Computed properties of Sc2RhAu (P4/mmm)

Sc2RhAu was derived from Sc2RhPd (P4/mmm) by replacing Pd by Au.

Method
Our DFT code relaxed the cell in r2SCAN, with our DFT code's soft PAW datasets, plane waves to 500 eV, Gaussian smearing of 0.1 eV. That geometry also served for RPA@r2SCAN (VASP). A copy was also relaxed with the hybrid HSE06 (our DFT code) and PBEsol (our DFT code).

Computing times, on virtual CPUs of a shared AMD EPYC server
Method | k-points | One run
r2SCAN (our DFT code) | 13×13×6 | 32 s on 1 CPU
r2SCAN (VASP) | 13×13×6 | not given
PBEsol (our DFT code) | 13×13×6 | 20 s on 1 CPU
r2SCAN-L (VASP) | 13×13×6 | not given
r2SCAN+rVV10 (our DFT code) | 13×13×6 | 24 s on 1 CPU
HSE06 (our DFT code) | 11×11×5 | 24 s on 4 CPUs
RPA@r2SCAN (VASP) | n/a | not given
One run is the wall time to compute the 4-atom cell from scratch, at fixed geometry with those k-points, plus any analysis of its bands, orbitals and charges, which differs between methods. The RPA's time for a cell covers about twenty starts of its program, on the primitive cell and several k-meshes, which count as one run.

The RPA's numerical error is about 5 meV per atom in a crystal with a clear gap and 15 in one without, or at times three times that, so it doesn't resolve smaller differences. HSE06 tends to make a metal's bands too wide and its moments too large, so a GGA is often nearer to measurement. The density of states is a broadened average over interpolated bands, and can be 20% or more from the value at the Fermi level itself.

Structure
data_Sc2RhAu
_symmetry_space_group_name_H-M 'P4/mmm'
_symmetry_Int_Tables_number 123
_cell_length_a 3.263
_cell_length_b 3.263
_cell_length_c 6.75
_cell_angle_alpha 90
_cell_angle_beta 90
_cell_angle_gamma 90
loop_
_atom_site_label
_atom_site_fract_x
_atom_site_fract_y
_atom_site_fract_z
Sc1 0 0 0.2381
Rh1 0.5 0.5 0
Au1 0.5 0.5 0.5

Stability
At 0 K, r2SCAN finds no imaginary vibration at the zone centre.

Properties
Formation energy (eV/atom): r2SCAN gives −0.960, HSE06 gives −1.023, PBEsol gives −0.892, RPA@r2SCAN gives −0.888
Volume per atom (Å³): r2SCAN gives 17.97, HSE06 gives 18.02, PBEsol gives 17.55
Bulk modulus (GPa): HSE06 gives 127, PBEsol gives 133
Density of states at E_F (states/eV per atom): r2SCAN gives 0.63, HSE06 gives 0.39, PBEsol gives 0.71
Shear modulus (GPa): HSE06 gives 49, PBEsol gives 40
Debye temperature from elasticity (K): HSE06 gives 297, PBEsol gives 267

It has no band gap in r2SCAN, and the states at the Fermi level are mainly Sc d and Rh d. It has none in HSE06 either.